Relaxed structures: Ag3SbO4

In Ag3SbO4, a fraction x of the Ag atoms was replaced by Na. Every composition used one cell of 32 atoms with 12 of these sites, and the atoms and the lattice relaxed.

Ag3SbO4 (P4122), unstable to distortion according to a learned potential, relaxed in HSE06:
{"group": "P4_122", "cell": {"a": 7.185, "c": 8.763}, "sites": [["Ag", "4a", 0, 0.1879, 0], ["Ag", "4a", 0, 0.2704, 0.5], ["Ag", "4b", 0.2002, 0.5, 0.25], ["O", "8d", 0.0909, 0.3054, 0.7315], ["O", "8d", 0.3064, 0.4837, 0.9783], ["Sb", "4b", 0.2806, 0.5, 0.75]]}

Ag3SbO4 (P4122), unstable to distortion according to a learned potential, relaxed in PBEsol:
{"group": "P4_122", "cell": {"a": 7.143, "c": 8.639}, "sites": [["Ag", "4a", 0, 0.1716, 0], ["Ag", "4a", 0, 0.2589, 0.5], ["Ag", "4b", 0.2016, 0.5, 0.25], ["O", "8d", 0.0816, 0.3032, 0.7344], ["O", "8d", 0.3021, 0.4825, 0.9835], ["Sb", "4b", 0.2767, 0.5, 0.75]]}

Ag3SbO4 (P4122), unstable to distortion according to a learned potential, relaxed in r2SCAN:
{"group": "P4_122", "cell": {"a": 7.149, "c": 8.736}, "sites": [["Ag", "4a", 0, 0.1801, 0], ["Ag", "4a", 0, 0.2625, 0.5], ["Ag", "4b", 0.2008, 0.5, 0.25], ["O", "8d", 0.0866, 0.3047, 0.7337], ["O", "8d", 0.3042, 0.4842, 0.9799], ["Sb", "4b", 0.2791, 0.5, 0.75]]}

NaAg11Sb4O16 (P2), relaxed in PBEsol:
{"group": "P2", "cell": {"a": 7.064, "b": 7.165, "c": 8.657, "beta": 90.16}, "sites": [["Ag", "1a", 0, 0.7515, 0], ["Ag", "1b", 0, 0.2593, 0.5], ["Ag", "1b", 0, 0.8419, 0.5], ["Ag", "1c", 0.5, 0.7925, 0], ["Ag", "1d", 0.5, 0.1922, 0.5], ["Ag", "2e", 0.1677, 0.014, 0.7555], ["Ag", "2e", 0.1961, 0.561, 0.2424], ["Ag", "2e", 0.2624, 0.9839, 0.2485], ["Na", "1a", 0, 0.259, 0], ["O", "2e", 0.0611, 0.3133, 0.7395], ["O", "2e", 0.1015, 0.7057, 0.7717], ["O", "2e", 0.2922, 0.0721, 0.0174], ["O", "2e", 0.2988, 0.5046, 0.52], ["O", "2e", 0.2998, 0.4645, 0.9854], ["O", "2e", 0.3041, 0.9047, 0.4839], ["O", "2e", 0.4691, 0.2792, 0.7668], ["O", "2e", 0.4934, 0.6772, 0.7338], ["Sb", "1c", 0.5, 0.2567, 0], ["Sb", "1d", 0.5, 0.7071, 0.5], ["Sb", "2e", 0.2765, 0.4896, 0.7526]]}

NaAg11Sb4O16 (P2), relaxed in r2SCAN:
{"group": "P2", "cell": {"a": 7.061, "b": 7.168, "c": 8.749, "beta": 90.17}, "sites": [["Ag", "1a", 0, 0.255, 0], ["Ag", "1b", 0, 0.167, 0.5], ["Ag", "1b", 0, 0.7378, 0.5], ["Ag", "1c", 0.5, 0.2045, 0], ["Ag", "1d", 0.5, 0.8064, 0.5], ["Ag", "2e", 0.176, 0.9931, 0.244], ["Ag", "2e", 0.1998, 0.4644, 0.7514], ["Ag", "2e", 0.2647, 0.01, 0.7509], ["Na", "1a", 0, 0.7427, 0], ["O", "2e", 0.0724, 0.6912, 0.2604], ["O", "2e", 0.0965, 0.3008, 0.23], ["O", "2e", 0.2944, 0.9192, 0.9824], ["O", "2e", 0.3014, 0.5286, 0.018], ["O", "2e", 0.3019, 0.4934, 0.4769], ["O", "2e", 0.305, 0.0955, 0.5164], ["O", "2e", 0.4783, 0.7097, 0.2298], ["O", "2e", 0.4913, 0.3172, 0.27], ["Sb", "1c", 0.5, 0.7358, 0], ["Sb", "1d", 0.5, 0.2897, 0.5], ["Sb", "2e", 0.2787, 0.5074, 0.2475]]}

Na7Ag5Sb4O16 (P2), relaxed in PBEsol:
{"group": "P2", "cell": {"a": 6.857, "b": 6.966, "c": 8.797, "beta": 90.12}, "sites": [["Ag", "1b", 0, 0.2428, 0.5], ["Ag", "2e", 0.1587, 0.9986, 0.738], ["Ag", "2e", 0.2621, 0.0063, 0.2545], ["Na", "1a", 0, 0.2568, 0], ["Na", "1a", 0, 0.7844, 0], ["Na", "1b", 0, 0.7401, 0.5], ["Na", "1c", 0.5, 0.7853, 0], ["Na", "1d", 0.5, 0.215, 0.5], ["Na", "2e", 0.223, 0.4995, 0.2511], ["O", "2e", 0.0651, 0.3019, 0.7363], ["O", "2e", 0.0664, 0.696, 0.7629], ["O", "2e", 0.2903, 0.0682, 0.0196], ["O", "2e", 0.2923, 0.4807, 0.982], ["O", "2e", 0.2929, 0.9258, 0.484], ["O", "2e", 0.2954, 0.5153, 0.5191], ["O", "2e", 0.4845, 0.2966, 0.7705], ["O", "2e", 0.4883, 0.7, 0.7314], ["Sb", "1c", 0.5, 0.2631, 0], ["Sb", "1d", 0.5, 0.7315, 0.5], ["Sb", "2e", 0.2705, 0.5016, 0.7504]]}

Na9Ag3Sb4O16 (P2), relaxed in PBEsol:
{"group": "P2", "cell": {"a": 6.806, "b": 6.695, "c": 9.08, "beta": 90.22}, "sites": [["Ag", "1a", 0, 0.178, 0], ["Ag", "1b", 0, 0.2612, 0.5], ["Ag", "1b", 0, 0.8329, 0.5], ["Na", "1a", 0, 0.7079, 0], ["Na", "1c", 0.5, 0.7766, 0], ["Na", "1d", 0.5, 0.2239, 0.5], ["Na", "2e", 0.2185, 0.5009, 0.2601], ["Na", "2e", 0.2279, 0.0099, 0.2527], ["Na", "2e", 0.2586, 0.998, 0.7485], ["O", "2e", 0.0626, 0.7084, 0.7622], ["O", "2e", 0.065, 0.2849, 0.7302], ["O", "2e", 0.2919, 0.4917, 0.9749], ["O", "2e", 0.2979, 0.0601, 0.0117], ["O", "2e", 0.298, 0.5091, 0.5237], ["O", "2e", 0.3009, 0.9416, 0.4879], ["O", "2e", 0.488, 0.7101, 0.7278], ["O", "2e", 0.488, 0.2917, 0.7742], ["Sb", "1c", 0.5, 0.2687, 0], ["Sb", "1d", 0.5, 0.7341, 0.5], ["Sb", "2e", 0.2627, 0.5019, 0.7474]]}

Na9Ag3Sb4O16 (P2), relaxed in r2SCAN:
{"group": "P2", "cell": {"a": 6.805, "b": 6.635, "c": 9.046, "beta": 90.02}, "sites": [["Ag", "1a", 0, 0.2052, 0], ["Ag", "1b", 0, 0.2514, 0.5], ["Ag", "1b", 0, 0.8109, 0.5], ["Na", "1a", 0, 0.7354, 0], ["Na", "1c", 0.5, 0.7736, 0], ["Na", "1d", 0.5, 0.226, 0.5], ["Na", "2e", 0.2189, 0.4988, 0.257], ["Na", "2e", 0.2218, 0.0034, 0.252], ["Na", "2e", 0.2621, 0.9989, 0.7487], ["O", "2e", 0.0638, 0.7094, 0.7635], ["O", "2e", 0.0673, 0.285, 0.733], ["O", "2e", 0.2929, 0.489, 0.9755], ["O", "2e", 0.2979, 0.0549, 0.0118], ["O", "2e", 0.2986, 0.5115, 0.525], ["O", "2e", 0.3015, 0.9447, 0.4882], ["O", "2e", 0.4877, 0.2906, 0.7745], ["O", "2e", 0.4882, 0.7105, 0.7277], ["Sb", "1c", 0.5, 0.2624, 0], ["Sb", "1d", 0.5, 0.7376, 0.5], ["Sb", "2e", 0.2638, 0.502, 0.749]]}

Na3SbO4 (P4122), relaxed in PBEsol:
{"group": "P4_122", "cell": {"a": 6.547, "c": 9.168}, "sites": [["Na", "4a", 0, 0.2198, 0.5], ["Na", "4a", 0, 0.2604, 0], ["Na", "4b", 0.2283, 0.5, 0.25], ["O", "8d", 0.0505, 0.2833, 0.7387], ["O", "8d", 0.2861, 0.4892, 0.9746], ["Sb", "4b", 0.2544, 0.5, 0.75]]}

Na3SbO4 (P4122), relaxed in r2SCAN:
{"group": "P4_122", "cell": {"a": 6.521, "c": 9.119}, "sites": [["Na", "4a", 0, 0.2173, 0.5], ["Na", "4a", 0, 0.2604, 0], ["Na", "4b", 0.2289, 0.5, 0.25], ["O", "8d", 0.0503, 0.2834, 0.7392], ["O", "8d", 0.2862, 0.4884, 0.9746], ["Sb", "4b", 0.2538, 0.5, 0.75]]}
